Relaxed structures: WGeSi

In WGeSi, a fraction x of the W atoms was replaced by Mo. Every composition used one cell of 18 atoms with 6 of these sites, and the atoms and the lattice relaxed.

WGeSi (Fmm2), relaxed in r2SCAN:
{"group": "Fmm2", "cell": {"a": 4.625, "b": 13.878, "c": 7.98}, "sites": [["Ge", "4a", 0, 0, 0.666], ["Ge", "8c", 0, 0.1692, 0.8345], ["Si", "4a", 0, 0, 0.3385], ["Si", "8c", 0, 0.1639, 0.1617], ["W", "4a", 0, 0, 0.0043], ["W", "8c", 0, 0.1665, 0.4994]]}

WGeSi (Fmm2), relaxed in PBEsol:
{"group": "Fmm2", "cell": {"a": 4.606, "b": 13.821, "c": 7.988}, "sites": [["Ge", "4a", 0, 0, 0.6664], ["Ge", "8c", 0, 0.169, 0.834], ["Si", "4a", 0, 0, 0.3381], ["Si", "8c", 0, 0.1641, 0.1622], ["W", "4a", 0, 0, 0.0045], ["W", "8c", 0, 0.1665, 0.4993]]}

WGeSi (Fmm2), relaxed in r2SCAN+rVV10:
{"group": "Fmm2", "cell": {"a": 4.614, "b": 13.844, "c": 7.966}, "sites": [["Ge", "4a", 0, 0, 0.666], ["Ge", "8c", 0, 0.1691, 0.8344], ["Si", "4a", 0, 0, 0.3383], ["Si", "8c", 0, 0.164, 0.1619], ["W", "4a", 0, 0, 0.0042], ["W", "8c", 0, 0.1665, 0.4994]]}

MoW2Ge3Si3 (Amm2), relaxed in PBEsol:
{"group": "Amm2", "cell": {"a": 4.601, "b": 13.808, "c": 7.988}, "sites": [["Ge", "2a", 0, 0, 0.6659], ["Ge", "2b", 0.5, 0, 0.1662], ["Ge", "4d", 0, 0.1695, 0.8338], ["Ge", "4e", 0.5, 0.1689, 0.3349], ["Mo", "4d", 0, 0.1666, 0.4995], ["Si", "2a", 0, 0, 0.3382], ["Si", "2b", 0.5, 0, 0.838], ["Si", "4d", 0, 0.1641, 0.162], ["Si", "4e", 0.5, 0.1642, 0.662], ["W", "2a", 0, 0, 0.0043], ["W", "2b", 0.5, 0, 0.5042], ["W", "4e", 0.5, 0.1667, 0.9995]]}

MoW2Ge3Si3 (Amm2), relaxed in r2SCAN+rVV10:
{"group": "Amm2", "cell": {"a": 4.61, "b": 13.835, "c": 7.972}, "sites": [["Ge", "2a", 0, 0, 0.3344], ["Ge", "2b", 0.5, 0, 0.8342], ["Ge", "4d", 0, 0.1695, 0.1657], ["Ge", "4e", 0.5, 0.169, 0.6649], ["Mo", "4d", 0, 0.1666, 0.5004], ["Si", "2a", 0, 0, 0.6617], ["Si", "2b", 0.5, 0, 0.1618], ["Si", "4d", 0, 0.164, 0.8383], ["Si", "4e", 0.5, 0.1641, 0.3382], ["W", "2a", 0, 0, 0.9959], ["W", "2b", 0.5, 0, 0.496], ["W", "4e", 0.5, 0.1667, 0.0004]]}

MoWGe2Si2 (Amm2), relaxed in r2SCAN:
{"group": "Amm2", "cell": {"a": 4.619, "b": 13.862, "c": 7.988}, "sites": [["Ge", "2a", 0, 0, 0.3342], ["Ge", "2b", 0.5, 0, 0.8349], ["Ge", "4d", 0, 0.1693, 0.1655], ["Ge", "4e", 0.5, 0.169, 0.6647], ["Mo", "2a", 0, 0, 0.9959], ["Mo", "4d", 0, 0.1665, 0.5004], ["Si", "2a", 0, 0, 0.6614], ["Si", "2b", 0.5, 0, 0.1616], ["Si", "4d", 0, 0.1637, 0.8386], ["Si", "4e", 0.5, 0.164, 0.3383], ["W", "2b", 0.5, 0, 0.496], ["W", "4e", 0.5, 0.1665, 0.0004]]}

MoWGe2Si2 (Amm2), relaxed in PBEsol:
{"group": "Amm2", "cell": {"a": 4.599, "b": 13.8, "c": 7.989}, "sites": [["Ge", "2a", 0, 0, 0.6663], ["Ge", "2b", 0.5, 0, 0.1654], ["Ge", "4d", 0, 0.1692, 0.834], ["Ge", "4e", 0.5, 0.1689, 0.3349], ["Mo", "2a", 0, 0, 0.0042], ["Mo", "4d", 0, 0.1665, 0.4995], ["Si", "2a", 0, 0, 0.3382], ["Si", "2b", 0.5, 0, 0.8381], ["Si", "4d", 0, 0.1639, 0.1619], ["Si", "4e", 0.5, 0.1642, 0.662], ["W", "2b", 0.5, 0, 0.5041], ["W", "4e", 0.5, 0.1665, 0.9996]]}

MoWGe2Si2 (Amm2), relaxed in r2SCAN+rVV10:
{"group": "Amm2", "cell": {"a": 4.609, "b": 13.829, "c": 7.975}, "sites": [["Ge", "2a", 0, 0, 0.3341], ["Ge", "2b", 0.5, 0, 0.8349], ["Ge", "4d", 0, 0.1693, 0.1656], ["Ge", "4e", 0.5, 0.169, 0.6648], ["Mo", "2a", 0, 0, 0.996], ["Mo", "4d", 0, 0.1665, 0.5004], ["Si", "2a", 0, 0, 0.6616], ["Si", "2b", 0.5, 0, 0.1618], ["Si", "4d", 0, 0.1638, 0.8384], ["Si", "4e", 0.5, 0.1641, 0.3382], ["W", "2b", 0.5, 0, 0.4961], ["W", "4e", 0.5, 0.1665, 0.0004]]}

Mo5WGe6Si6 (Amm2), relaxed in PBEsol:
{"group": "Amm2", "cell": {"a": 4.593, "b": 13.785, "c": 7.991}, "sites": [["Ge", "2a", 0, 0, 0.6661], ["Ge", "2b", 0.5, 0, 0.165], ["Ge", "4d", 0, 0.1691, 0.8348], ["Ge", "4e", 0.5, 0.1693, 0.3347], ["Mo", "2a", 0, 0, 0.0039], ["Mo", "4d", 0, 0.1667, 0.4996], ["Mo", "4e", 0.5, 0.1666, 0.9997], ["Si", "2a", 0, 0, 0.3381], ["Si", "2b", 0.5, 0, 0.8382], ["Si", "4d", 0, 0.164, 0.1618], ["Si", "4e", 0.5, 0.1643, 0.6619], ["W", "2b", 0.5, 0, 0.504]]}

Mo5WGe6Si6 (Amm2), relaxed in r2SCAN+rVV10:
{"group": "Amm2", "cell": {"a": 4.605, "b": 13.821, "c": 7.98}, "sites": [["Ge", "2a", 0, 0, 0.6657], ["Ge", "2b", 0.5, 0, 0.1648], ["Ge", "4d", 0, 0.1691, 0.835], ["Ge", "4e", 0.5, 0.1693, 0.335], ["Mo", "2a", 0, 0, 0.0038], ["Mo", "4d", 0, 0.1667, 0.4997], ["Mo", "4e", 0.5, 0.1666, 0.9998], ["Si", "2a", 0, 0, 0.3384], ["Si", "2b", 0.5, 0, 0.8382], ["Si", "4d", 0, 0.1639, 0.1616], ["Si", "4e", 0.5, 0.1641, 0.6616], ["W", "2b", 0.5, 0, 0.5038]]}

MoGeSi (Fmm2), relaxed in r2SCAN:
{"group": "Fmm2", "cell": {"a": 4.613, "b": 13.847, "c": 7.997}, "sites": [["Ge", "4a", 0, 0, 0.665], ["Ge", "8c", 0, 0.1692, 0.8352], ["Mo", "4a", 0, 0, 0.0038], ["Mo", "8c", 0, 0.1665, 0.4997], ["Si", "4a", 0, 0, 0.3385], ["Si", "8c", 0, 0.1638, 0.1614]]}

MoGeSi (Fmm2), relaxed in PBEsol:
{"group": "Fmm2", "cell": {"a": 4.591, "b": 13.777, "c": 7.992}, "sites": [["Ge", "4a", 0, 0, 0.6653], ["Ge", "8c", 0, 0.169, 0.8349], ["Mo", "4a", 0, 0, 0.0039], ["Mo", "8c", 0, 0.1665, 0.4997], ["Si", "4a", 0, 0, 0.3382], ["Si", "8c", 0, 0.164, 0.1618]]}

MoGeSi (Fmm2), relaxed in r2SCAN+rVV10:
{"group": "Fmm2", "cell": {"a": 4.603, "b": 13.815, "c": 7.983}, "sites": [["Ge", "4a", 0, 0, 0.6651], ["Ge", "8c", 0, 0.1691, 0.8351], ["Mo", "4a", 0, 0, 0.0037], ["Mo", "8c", 0, 0.1665, 0.4997], ["Si", "4a", 0, 0, 0.3383], ["Si", "8c", 0, 0.1639, 0.1616]]}
